Relaxed structures: NiGaSn

One point defect at a time was put into NiGaSn: Ni vacancy; Sn interstitial; O interstitial. The perfect cell has 24 atoms. Its lattice was held, and the atoms relaxed.

A neutral Ni vacancy in NiGaSn (F-43m), 24-atom cell, relaxed in r2SCAN:
{"group": "F-43m", "cell": {"a": 11.821}, "sites": [["Ga", "16e", 0.1281, 0.1281, 0.6281], ["Ga", "16e", 0.1289, 0.1289, 0.1289], ["Ni", "4b", 0, 0, 0.5], ["Ni", "24g", 0.0007, 0.25, 0.75], ["Sn", "16e", 0.1193, 0.1193, 0.8807], ["Sn", "16e", 0.1233, 0.1233, 0.3767]]}

A neutral Ni vacancy in NiGaSn (F-43m), 24-atom cell, relaxed in PBEsol:
{"group": "F-43m", "cell": {"a": 11.786}, "sites": [["Ga", "16e", 0.1288, 0.1288, 0.6288], ["Ga", "16e", 0.1296, 0.1296, 0.1296], ["Ni", "4b", 0, 0, 0.5], ["Ni", "24g", 0.0009, 0.25, 0.75], ["Sn", "16e", 0.118, 0.118, 0.882], ["Sn", "16e", 0.123, 0.123, 0.377]]}

A neutral Ni vacancy in NiGaSn (F-43m), 24-atom cell, relaxed in r2SCAN+rVV10:
{"group": "F-43m", "cell": {"a": 11.774}, "sites": [["Ga", "16e", 0.1281, 0.1281, 0.6281], ["Ga", "16e", 0.1287, 0.1287, 0.1287], ["Ni", "4b", 0, 0, 0.5], ["Ni", "24g", 0.0007, 0.25, 0.75], ["Sn", "16e", 0.1189, 0.1189, 0.8811], ["Sn", "16e", 0.1234, 0.1234, 0.3766]]}

A neutral Sn interstitial in NiGaSn (F-43m), 24-atom cell, relaxed in r2SCAN:
{"group": "R3m", "cell": {"a": 8.359, "c": 20.475}, "sites": [["Ga", "3a", 0, 0, 0.1237], ["Ga", "3a", 0, 0, 0.7693], ["Ga", "9b", 0.0206, 0.5103, 0.1175], ["Ga", "9b", 0.1714, 0.3428, 0.952], ["Ni", "3a", 0, 0, 0.009], ["Ni", "3a", 0, 0, 0.4906], ["Ni", "9b", 0.0078, 0.5039, 0.9903], ["Ni", "9b", 0.0229, 0.5115, 0.4937], ["Sn", "3a", 0, 0, 0.366], ["Sn", "3a", 0, 0, 0.615], ["Sn", "3a", 0, 0, 0.8929], ["Sn", "9b", 0.0102, 0.5051, 0.8647], ["Sn", "9b", 0.169, 0.338, 0.7013]]}

A neutral Sn interstitial in NiGaSn (F-43m), 24-atom cell, relaxed in PBEsol:
{"group": "R3m", "cell": {"a": 8.334, "c": 20.414}, "sites": [["Ga", "3a", 0, 0, 0.1233], ["Ga", "3a", 0, 0, 0.7666], ["Ga", "9b", 0.0206, 0.5103, 0.1181], ["Ga", "9b", 0.1713, 0.3426, 0.9522], ["Ni", "3a", 0, 0, 0.0079], ["Ni", "3a", 0, 0, 0.491], ["Ni", "9b", 0.0079, 0.5039, 0.9908], ["Ni", "9b", 0.0229, 0.5114, 0.4937], ["Sn", "3a", 0, 0, 0.3665], ["Sn", "3a", 0, 0, 0.6152], ["Sn", "3a", 0, 0, 0.8914], ["Sn", "9b", 0.0109, 0.5054, 0.865], ["Sn", "9b", 0.1696, 0.3392, 0.7013]]}

A neutral Sn interstitial in NiGaSn (F-43m), 24-atom cell, relaxed in r2SCAN+rVV10:
{"group": "R3m", "cell": {"a": 8.325, "c": 20.393}, "sites": [["Ga", "3a", 0, 0, 0.1237], ["Ga", "3a", 0, 0, 0.7685], ["Ga", "9b", 0.0205, 0.5103, 0.1176], ["Ga", "9b", 0.1712, 0.3424, 0.9521], ["Ni", "3a", 0, 0, 0.0087], ["Ni", "3a", 0, 0, 0.4907], ["Ni", "9b", 0.0074, 0.5037, 0.9905], ["Ni", "9b", 0.0226, 0.5113, 0.4936], ["Sn", "3a", 0, 0, 0.366], ["Sn", "3a", 0, 0, 0.615], ["Sn", "3a", 0, 0, 0.8924], ["Sn", "9b", 0.0103, 0.5051, 0.8648], ["Sn", "9b", 0.1692, 0.3384, 0.7013]]}

A neutral O interstitial in NiGaSn (F-43m), 24-atom cell, relaxed in r2SCAN:
{"group": "F-43m", "cell": {"a": 11.821}, "sites": [["Ga", "16e", 0.1234, 0.1234, 0.6234], ["Ga", "16e", 0.1237, 0.1237, 0.1237], ["Ni", "4a", 0, 0, 0], ["Ni", "4b", 0, 0, 0.5], ["Ni", "24g", 0.0049, 0.25, 0.25], ["O", "4d", 0.25, 0.25, 0.75], ["Sn", "16e", 0.1247, 0.1247, 0.3753], ["Sn", "16e", 0.1282, 0.1282, 0.8718]]}

A neutral O interstitial in NiGaSn (F-43m), 24-atom cell, relaxed in PBEsol:
{"group": "F-43m", "cell": {"a": 11.786}, "sites": [["Ga", "16e", 0.1241, 0.1241, 0.1241], ["Ga", "16e", 0.1244, 0.1244, 0.6244], ["Ni", "4a", 0, 0, 0], ["Ni", "4b", 0, 0, 0.5], ["Ni", "24g", 0.0048, 0.25, 0.25], ["O", "4d", 0.25, 0.25, 0.75], ["Sn", "16e", 0.1245, 0.1245, 0.3755], ["Sn", "16e", 0.1273, 0.1273, 0.8727]]}

A neutral O interstitial in NiGaSn (F-43m), 24-atom cell, relaxed in r2SCAN+rVV10:
{"group": "F-43m", "cell": {"a": 11.774}, "sites": [["Ga", "16e", 0.1238, 0.1238, 0.6238], ["Ga", "16e", 0.1239, 0.1239, 0.1239], ["Ni", "4a", 0, 0, 0], ["Ni", "4b", 0, 0, 0.5], ["Ni", "24g", 0.0047, 0.25, 0.25], ["O", "4d", 0.25, 0.25, 0.75], ["Sn", "16e", 0.1246, 0.1246, 0.3754], ["Sn", "16e", 0.1276, 0.1276, 0.8724]]}
